Relaxed structures: MoAl12

The amount of Ni in MoAl12 was varied, by putting it in place of one Al atom in cells of 52, 26 and 13 atoms. In each cell the atoms and the lattice relaxed.

MoAl12 (Im-3), relaxed in rVV10 (VASP):
{"group": "Im-3", "cell": {"a": 7.589}, "sites": [["Al", "24g", 0, 0.3089, 0.1868], ["Mo", "2a", 0, 0, 0]]}

MoAl12 (Im-3), relaxed in MS2 (VASP):
{"group": "Im-3", "cell": {"a": 7.526}, "sites": [["Al", "24g", 0, 0.3113, 0.1844], ["Mo", "2a", 0, 0, 0]]}

MoAl12 (Im-3), relaxed in vdW-DF (SIESTA):
{"group": "Im-3", "cell": {"a": 7.682}, "sites": [["Al", "24g", 0, 0.3077, 0.1886], ["Mo", "2a", 0, 0, 0]]}

Ni substituting for Al in MoAl12 (Im-3), 2.08% Ni, relaxed in r2SCAN (our DFT code):
52
Lattice="7.5179 -0.011 -7.5054 -0.011 7.5222 7.5054 7.5289 -7.5332 0" pbc="T T T"
Al 9.869 -3.797 -6.058
Al 12.672 -3.755 -6.082
Al 6.125 -0.017 -5.189
Al 8.946 -0.007 -5.214
Al 11.294 -6.103 -5.124
Al 11.276 -1.473 -5.148
Al 8.979 -5.192 -3.751
Al 13.604 -5.18 -3.767
Al 8.97 -2.372 -3.753
Al 13.582 -2.375 -3.75
Mo 11.286 -3.788 -3.749
Al 11.295 -1.488 -2.345
Al 8.928 -0.023 -2.308
Al 3.808 1.463 -2.261
Al 6.104 0.024 -2.239
Al 9.856 -3.764 -1.457
Al 7.528 -5.219 -1.39
Al 7.503 -2.31 -1.393
Al 7.46 2.276 -1.366
Al 5.138 3.684 -1.39
Al 7.505 5.184 -1.405
Al 2.289 -1.434 0
Al 9.846 -1.423 0
Al 12.732 -1.441 0
Al 5.147 -1.226 0
Mo 7.568 -0.031 0
Al 2.367 1.401 0
Al 9.831 1.385 0
Al 12.713 1.37 0
Ni 5.22 1.509 0
Mo 7.508 7.508 0
Al 7.528 -5.219 1.39
Al 7.503 -2.31 1.393
Al 7.46 2.276 1.366
Al 5.138 3.684 1.39
Al 7.505 5.184 1.405
Al 2.327 3.769 1.457
Al 6.104 0.024 2.239
Al 8.928 -0.023 2.308
Al 3.808 1.463 2.261
Al 3.766 6.045 2.345
Mo 3.757 3.745 3.749
Al 1.45 2.342 3.751
Al 6.075 2.353 3.767
Al 1.441 5.161 3.753
Al 6.054 5.158 3.75
Al 3.765 1.43 5.124
Al 3.747 6.06 5.148
Al 6.125 -0.017 5.189
Al 8.946 -0.007 5.214
Al 2.34 3.736 6.058
Al 5.143 3.778 6.082

Ni substituting for Al in MoAl12 (Im-3), 2.08% Ni, relaxed in PBEsol (our DFT code):
52
Lattice="7.5112 -0.0112 -7.5063 -0.0112 7.5172 7.5063 7.5224 -7.5284 0" pbc="T T T"
Al 9.868 -3.798 -6.065
Al 12.649 -3.747 -6.094
Al 6.135 -0.017 -5.179
Al 8.929 -0.007 -5.206
Al 11.286 -6.112 -5.112
Al 11.264 -1.462 -5.134
Al 8.962 -5.178 -3.752
Al 13.602 -5.164 -3.77
Al 8.95 -2.381 -3.753
Al 13.581 -2.383 -3.751
Mo 11.277 -3.786 -3.75
Al 11.286 -1.479 -2.353
Al 8.908 -0.024 -2.32
Al 3.811 1.449 -2.275
Al 6.11 0.024 -2.249
Al 7.524 -5.207 -1.379
Al 9.858 -3.764 -1.446
Al 7.493 -2.316 -1.382
Al 7.445 2.279 -1.356
Al 5.12 3.677 -1.381
Al 7.496 5.168 -1.395
Al 2.292 -1.429 0
Al 9.848 -1.411 0
Al 12.715 -1.431 0
Al 5.115 -1.174 0
Mo 0.004 -0.002 0
Mo 7.564 -0.03 0
Al 2.403 1.379 0
Al 9.83 1.375 0
Al 12.693 1.358 0
Ni 5.201 1.496 0
Al 7.524 -5.207 1.379
Al 7.493 -2.316 1.382
Al 7.445 2.279 1.356
Al 5.12 3.677 1.381
Al 2.335 3.765 1.446
Al 7.496 5.168 1.395
Al 6.11 0.024 2.249
Al 8.908 -0.024 2.32
Al 3.811 1.449 2.275
Al 3.764 6.05 2.353
Mo 3.754 3.743 3.75
Al 1.439 2.35 3.752
Al 6.079 2.364 3.77
Al 1.427 5.147 3.753
Al 6.058 5.145 3.751
Al 3.763 1.417 5.112
Al 3.741 6.066 5.134
Al 6.135 -0.017 5.179
Al 8.929 -0.007 5.206
Al 2.346 3.73 6.065
Al 5.127 3.781 6.094

Ni substituting for Al in MoAl12 (Im-3), 2.08% Ni, relaxed in HSE06 (our DFT code):
52
Lattice="7.5278 -0.0173 -7.5173 -0.0173 7.5365 7.5173 7.545 -7.5538 0" pbc="T T T"
Al 9.892 -3.815 -6.073
Al 12.682 -3.771 -6.099
Al 6.145 -0.023 -5.187
Al 8.949 -0.015 -5.219
Al 11.315 -6.131 -5.121
Al 11.292 -1.48 -5.148
Al 8.987 -5.201 -3.759
Al 13.631 -5.192 -3.774
Mo 11.303 -3.804 -3.758
Al 8.979 -2.392 -3.759
Al 13.608 -2.4 -3.757
Al 11.313 -1.496 -2.36
Al 8.932 -0.033 -2.319
Al 3.811 1.459 -2.279
Al 6.124 0.019 -2.238
Al 9.879 -3.778 -1.457
Al 7.543 -5.232 -1.382
Al 7.514 -2.328 -1.385
Al 7.457 2.269 -1.354
Al 5.131 3.691 -1.39
Al 7.514 5.182 -1.4
Al 2.295 -1.43 0
Al 9.872 -1.425 0
Al 12.745 -1.445 0
Al 5.145 -1.195 0
Mo 7.593 -0.046 0
Al 12.722 1.348 0
Al 2.385 1.391 0
Al 9.847 1.371 0
Ni 5.214 1.517 0
Mo 7.511 7.515 0
Al 7.543 -5.232 1.382
Al 7.514 -2.328 1.385
Al 7.457 2.269 1.354
Al 5.131 3.691 1.39
Al 7.514 5.182 1.4
Al 2.334 3.776 1.457
Al 6.124 0.019 2.238
Al 8.932 -0.033 2.319
Al 3.811 1.459 2.279
Al 3.768 6.058 2.36
Al 1.442 2.353 3.759
Al 6.086 2.362 3.774
Mo 3.758 3.75 3.758
Al 1.434 5.161 3.759
Al 6.063 5.153 3.757
Al 3.77 1.423 5.121
Al 3.747 6.074 5.148
Al 6.145 -0.023 5.187
Al 8.949 -0.015 5.219
Al 2.347 3.739 6.073
Al 5.137 3.782 6.099

Ni substituting for Al in MoAl12 (Im-3), 4.17% Ni, relaxed in r2SCAN (our DFT code):
26
Lattice="7.4757 -0.0295 0 0 0 -7.4994 -0.0292 7.5132 0" pbc="T T T"
Al 7.415 2.256 -6.143
Al 5.087 3.695 -6.125
Al 7.43 5.174 -6.107
Al 2.293 3.738 -6.038
Al 6.077 -0.003 -5.258
Al 3.797 1.443 -5.212
Al 3.724 6.018 -5.151
Al 1.401 7.502 -5.211
Al 1.44 2.317 -3.75
Al 6.046 2.336 -3.75
Mo 3.731 3.719 -3.75
Al 1.416 5.147 -3.75
Al 6.001 5.145 -3.75
Al 3.797 1.443 -2.288
Al 3.724 6.018 -2.348
Al 1.401 7.502 -2.289
Al 6.077 -0.003 -2.241
Al 2.293 3.738 -1.461
Al 7.415 2.256 -1.356
Al 5.087 3.695 -1.374
Al 7.43 5.174 -1.393
Al 2.376 1.382 0
Ni 5.166 1.494 0
Al 2.267 6.066 0
Al 5.095 6.254 0
Mo 0.021 7.494 0

Ni substituting for Al in MoAl12 (Im-3), 4.17% Ni, relaxed in PBEsol (our DFT code):
26
Lattice="7.4685 -0.0343 0 0 0 -7.4995 -0.0341 7.5038 0" pbc="T T T"
Al 7.398 2.256 -6.157
Al 5.062 3.687 -6.137
Al 7.412 5.15 -6.122
Al 2.296 3.726 -6.049
Al 6.09 -0.007 -5.242
Al 3.801 1.42 -5.194
Al 1.383 7.492 -5.198
Al 3.715 6.019 -5.137
Al 1.426 2.325 -3.75
Al 6.05 2.348 -3.75
Mo 3.725 3.712 -3.75
Al 1.393 5.124 -3.75
Al 6.005 5.125 -3.75
Al 3.715 6.019 -2.362
Al 6.09 -0.007 -2.258
Al 3.801 1.42 -2.305
Al 1.383 7.492 -2.302
Al 2.296 3.726 -1.451
Al 5.062 3.687 -1.363
Al 7.412 5.15 -1.378
Al 7.398 2.256 -1.342
Al 2.416 1.354 0
Ni 5.154 1.474 0
Al 2.267 6.063 0
Al 5.059 6.305 0
Mo 0.024 7.486 0

Ni substituting for Al in MoAl12 (Im-3), 4.17% Ni, relaxed in HSE06 (our DFT code):
26
Lattice="7.4679 -0.0427 0 0 0 -7.5246 -0.0424 7.5322 0" pbc="T T T"
Al 7.393 2.24 -6.183
Al 2.29 3.743 -6.058
Al 5.061 3.702 -6.148
Al 7.412 5.165 -6.14
Al 6.087 -0.016 -5.276
Al 3.795 1.431 -5.204
Al 3.709 6.032 -5.155
Al 1.379 7.515 -5.221
Al 1.428 2.328 -3.762
Al 6.047 2.343 -3.762
Mo 3.722 3.724 -3.762
Al 1.396 5.146 -3.762
Al 5.995 5.139 -3.762
Al 3.709 6.032 -2.37
Al 3.795 1.431 -2.321
Al 1.379 7.515 -2.304
Al 6.087 -0.016 -2.249
Al 2.29 3.743 -1.466
Al 5.061 3.702 -1.377
Al 7.412 5.165 -1.384
Al 7.393 2.24 -1.342
Al 2.404 1.36 0
Ni 5.12 1.494 0
Al 2.264 6.083 0
Al 5.059 6.318 0
Mo 0.023 7.504 0

Ni substituting for Al in MoAl12 (Im-3), 8.33% Ni, relaxed in r2SCAN (our DFT code):
13
Lattice="-3.7195 3.7452 3.7423 3.7195 -3.7452 3.7423 3.6914 3.7162 -3.7423" pbc="T T T"
Al 2.268 3.75 -1.538
Al 2.318 1.383 0
Ni 5.133 1.477 0
Al -0.03 2.248 1.361
Al 2.268 3.75 1.538
Al 0.006 5.179 1.455
Al 3.725 1.433 2.288
Al 3.69 -1.497 2.381
Al 1.377 -0.054 2.36
Al -1.405 2.297 3.742
Al 1.364 2.434 3.742
Mo -3.661 3.697 3.742
Al 1.377 -0.054 5.124

Ni substituting for Al in MoAl12 (Im-3), 8.33% Ni, relaxed in PBEsol (our DFT code):
13
Lattice="-3.7365 3.7499 3.7364 3.7365 -3.7499 3.7364 3.6802 3.693 -3.7364" pbc="T T T"
Al 2.268 3.726 -1.516
Al 2.354 1.353 0
Ni 5.137 1.434 0
Al -0.049 2.253 1.345
Al -0.007 5.144 1.435
Al 2.268 3.726 1.516
Al 3.73 1.394 2.302
Al 3.688 -1.497 2.391
Al 1.362 -0.057 2.369
Al -1.419 2.315 3.736
Al 1.327 2.473 3.736
Mo -3.677 3.703 3.736
Al 1.362 -0.057 5.104

Ni substituting for Al in MoAl12 (Im-3), 8.33% Ni, relaxed in rVV10 (VASP):
13
Lattice="-3.7634 3.7801 3.7705 3.7634 -3.7801 3.7705 3.7134 3.7293 -3.7705" pbc="T T T"
Al 2.282 3.762 -1.529
Al 2.362 1.387 0
Ni 5.155 1.451 0
Al -0.042 2.278 1.37
Al 2.282 3.762 1.529
Al -0.005 5.192 1.458
Al 3.759 1.412 2.312
Al 3.721 -1.502 2.401
Al 1.386 -0.051 2.387
Al -1.421 2.324 3.77
Al 1.352 2.459 3.77
Mo -3.702 3.734 3.77
Al 1.386 -0.051 5.154

Ni substituting for Al in MoAl12 (Im-3), 8.33% Ni, relaxed in MS2 (VASP):
13
Lattice="-3.7479 3.764 3.7296 3.7479 -3.764 3.7296 3.6646 3.6802 -3.7296" pbc="T T T"
Al 2.258 3.712 -1.49
Al 2.363 1.326 0
Ni 5.158 1.413 0
Mo -0.034 7.388 0
Al -0.061 2.272 1.341
Al -0.021 5.127 1.428
Al 2.258 3.712 1.49
Al 3.727 1.363 2.302
Al 3.687 -1.492 2.388
Al 1.353 -0.051 2.376
Al -1.418 2.321 3.73
Al 1.281 2.487 3.73
Al 1.353 -0.051 5.084

Ni substituting for Al in MoAl12 (Im-3), 8.33% Ni, relaxed in HSE06 (our DFT code) (doubtful: this method may have relaxed the cell to another structure than the given one):
13
Lattice="-3.6867 3.5294 3.8758 3.6867 -3.5294 3.8758 3.8263 3.6684 -3.8758" pbc="T T T"
Al 2.398 3.809 -1.808
Al 2.432 1.353 0
Ni 4.915 1.447 0
Al 0.167 2.23 1.408
Al 0.036 4.969 1.443
Al 2.398 3.809 1.808
Al 3.722 1.44 2.433
Al 3.854 -1.3 2.468
Al 1.379 -0.134 2.462
Al -1.325 2.105 3.876
Al 1.47 2.42 3.876
Mo -3.553 3.523 3.876
Al 1.379 -0.134 5.289

Ni substituting for Al in MoAl12 (Im-3), 8.33% Ni, relaxed in vdW-DF (SIESTA):
13
Lattice="-3.7957 3.8426 3.8254 3.7957 -3.8426 3.8254 3.7357 3.7817 -3.8254" pbc="T T T"
Al 2.275 3.822 -1.586
Al 2.373 1.418 0
Ni 5.198 1.492 0
Al -0.044 2.296 1.394
Al -0.014 5.291 1.491
Al 2.275 3.822 1.586
Al 3.782 1.448 2.334
Al 3.752 -1.547 2.432
Al 1.41 -0.052 2.422
Al -1.44 2.337 3.825
Al 1.365 2.47 3.825
Mo -3.723 3.789 3.825
Al 1.41 -0.052 5.229
